Relaxed structures: Ta3WC4

A uniaxial stress strained Ta3WC4 along [0001]. Positive strain is tensile. Indices refer to the conventional cell of the ordered crystal (R-3m). On the cubic axes of the simpler crystal in which Ta and W aren't told apart, [0001] is of the type <111>. The atoms and the rest of the lattice relaxed, so that the only stress is the imposed one.

Ta3WC4 (R-3m), -2% uniaxial strain along [0001], relaxed in PBEsol (VASP):
{"group": "R-3m", "cell": {"a": 3.145, "c": 29.971}, "sites": [["C", "6c", 0, 0, 0.1243], ["C", "6c", 0, 0, 0.3737], ["Ta", "3b", 0, 0, 0.5], ["Ta", "6c", 0, 0, 0.2507], ["W", "3a", 0, 0, 0]]}

Ta3WC4 (R-3m), -1% uniaxial strain along [0001], relaxed in PBEsol (VASP):
{"group": "R-3m", "cell": {"a": 3.135, "c": 30.277}, "sites": [["C", "6c", 0, 0, 0.1243], ["C", "6c", 0, 0, 0.3737], ["Ta", "3b", 0, 0, 0.5], ["Ta", "6c", 0, 0, 0.2507], ["W", "3a", 0, 0, 0]]}

Ta3WC4 (R-3m), +1% uniaxial strain along [0001], relaxed in PBEsol (VASP):
{"group": "R-3m", "cell": {"a": 3.117, "c": 30.888}, "sites": [["C", "6c", 0, 0, 0.1244], ["C", "6c", 0, 0, 0.3737], ["Ta", "3b", 0, 0, 0.5], ["Ta", "6c", 0, 0, 0.2506], ["W", "3a", 0, 0, 0]]}

Ta3WC4 (R-3m), +2% uniaxial strain along [0001], relaxed in PBEsol (VASP):
{"group": "R-3m", "cell": {"a": 3.108, "c": 31.194}, "sites": [["C", "6c", 0, 0, 0.1244], ["C", "6c", 0, 0, 0.3737], ["Ta", "3b", 0, 0, 0.5], ["Ta", "6c", 0, 0, 0.2506], ["W", "3a", 0, 0, 0]]}

Ta3WC4 (R-3m), +2% uniaxial strain along [0001], other dimensions held, relaxed in PBEsol (VASP):
{"group": "R-3m", "cell": {"a": 3.126, "c": 31.194}, "sites": [["C", "6c", 0, 0, 0.1244], ["C", "6c", 0, 0, 0.3737], ["Ta", "3b", 0, 0, 0.5], ["Ta", "6c", 0, 0, 0.2506], ["W", "3a", 0, 0, 0]]}
